Ag2Au7Cu (Pm)

This crystal was derived from Ag9Cu (P2/m) by replacing 77.8% of the Ag by Au in an ordered pattern.

The geometry is from r2SCAN (our DFT code, 500 eV cutoff) under symmetry constraints. Values from the hybrid HSE06 (our DFT code) and PBEsol (our DFT code) follow a separate relaxation.

Computing times, on virtual CPUs of a shared AMD EPYC server
Method | k-points | One run
r2SCAN (our DFT code) | 5×12×4 | 3.1 min on 1 CPU
r2SCAN (VASP) | 5×12×4 | not given
PBEsol (our DFT code) | 5×12×4 | 1.8 min on 1 CPU
r2SCAN+SOC (our DFT code) | 5×12×4 | 2.1 min on 6 CPUs
HISS (our DFT code) | 5×11×4 | 1.8 min on 8 CPUs
HSE06 (our DFT code) | 5×11×4 | 1.7 min on 8 CPUs
One run is the wall time to compute the 10-atom cell from scratch, at fixed geometry with those k-points, plus any analysis of its bands, orbitals and charges, which differs between methods.

HSE06 tends to make a metal's bands too wide and its moments too large, so a GGA is often nearer to measurement. The density of states is a broadened average over interpolated bands, and can be 20% or more from the value at the Fermi level itself. The k-mesh alone can make changes of about 3% in the density of states, so its trend here is hardly resolved.

Property | Method and value
Formation energy (eV/atom) | r2SCAN gives −0.039, HSE06 gives −0.041, PBEsol gives −0.029
Volume per atom (Å³) | r2SCAN gives 16.93, HSE06 gives 17.05, PBEsol gives 16.41
Density of states within 0.4 eV of E_F (states/eV per atom) | r2SCAN gives 0.26, HSE06 gives 0.21, PBEsol gives 0.27

It has no band gap in r2SCAN. It has none in HISS or HSE06 either.

At 0 K, PBEsol finds no imaginary vibration at the zone centre.

data_Ag2Au7Cu
_symmetry_space_group_name_H-M 'Pm'
_symmetry_Int_Tables_number 6
_cell_length_a 7.118
_cell_length_b 2.909
_cell_length_c 8.373
_cell_angle_alpha 90
_cell_angle_beta 102.52
_cell_angle_gamma 90
loop_
_atom_site_label
_atom_site_fract_x
_atom_site_fract_y
_atom_site_fract_z
Cu1 0.9995 0 0.0029
Au1 0.5023 0.5 0.4991
Au2 0.1912 0 0.5969
Ag1 0.8093 0 0.4044
Au3 0.42 0 0.1936
Ag2 0.5804 0 0.8023
Au4 0.1083 0.5 0.2846
Au5 0.8892 0.5 0.7184
Au6 0.2736 0.5 0.9038
Au7 0.7261 0.5 0.0939